Computed properties of AuAlS2 (R-3m)

The starting structure is a calculated one from the Open Quantum Materials Database.

We optimised the atoms and lattice with plane-wave r2SCAN in VASP, keeping the symmetry. For comparison we relaxed it with the hybrid HSE06 (VASP).

Computing times, on virtual CPUs of a shared Intel Xeon server
Method | k-points | One run
r2SCAN (VASP) | 9×9×9 | 86 s on 1 CPU
mBJ (VASP) | 9×9×9 | 72 s on 1 CPU
rMGGAC (VASP) | 9×9×9 | 95 s on 1 CPU
DD-r2SCANH (VASP) | 5×5×5 | 5.9 min on 1 CPU
HSE06 (VASP) | 4×4×4 | 85 s on 4 CPUs
One run is the wall time to compute the 4-atom cell from scratch, at fixed geometry with those k-points, plus any analysis of its bands, orbitals and charges, which differs between methods. One run of DD-r2SCANH (VASP) leaves out the run for its permittivity. Semilocal runs correct the energies, forces and stresses of HSE06 (VASP) for a coarse k-mesh, and a single run's time leaves them out.

The formation energy's elemental references include the S8 molecule. A mobility here is the drift mobility that phonons alone allow, with no impurities, defects or alloy disorder; a Hall mobility can be 0.6 to 2 times that. It is from the Boltzmann equation at the r2SCAN geometry, with bands fitted to a separate HSE06 run and spin–orbit coupling added. The phonons and couplings are PBEsol's, as the program for them takes no meta-GGA. The phonons are adjusted to match the speeds of sound and zone-centre vibrations of r2SCAN (VASP), and PBEsol's permittivity is lowered by a rule tuned to measured ones. In tests with r2SCAN the mobility was 0.7 to 1.2 times the highest measured one for the purest crystals (Si, Ge, GaAs and InP). Across 33 crystals this ratio was typically 1.3, as it was with PBEsol, and between 0.8 and 5 in four cases out of five. A change of under about 10% can be numerical. The HSE06 k-mesh is coarse, which can put its gap about 0.05 eV off.

The crystal is trigonal (R-3m). Its primitive cell in POSCAR format:
AuAlS2
1.0
-1.7684 3.063 0
1.7684 3.063 0
1.7684 -1.021 -7.1373
Al S Au
1 2 1
Direct
0 0.5 0.5
0.7853 0.1074 0.6779
0.2147 0.8926 0.3221
0 0 0

At 0 K, r2SCAN finds no imaginary vibration at the zone centre.

Method | Band gap (eV) | Formation energy (eV/atom) | Volume per atom (Å³) | Electron mobility at 300 K (mean over directions), in cm²/(V s)
r2SCAN | 2.00 | −0.871 | 19.33 | 487
HSE06 | 2.51 | −0.827 | 19.40 | n/a

In r2SCAN the gap is indirect; the valence edge is mainly S p and Au d; the conduction edge is mainly Au p and Al s. LDA in the program GPAW disagrees on the band gap, giving 1.33 eV.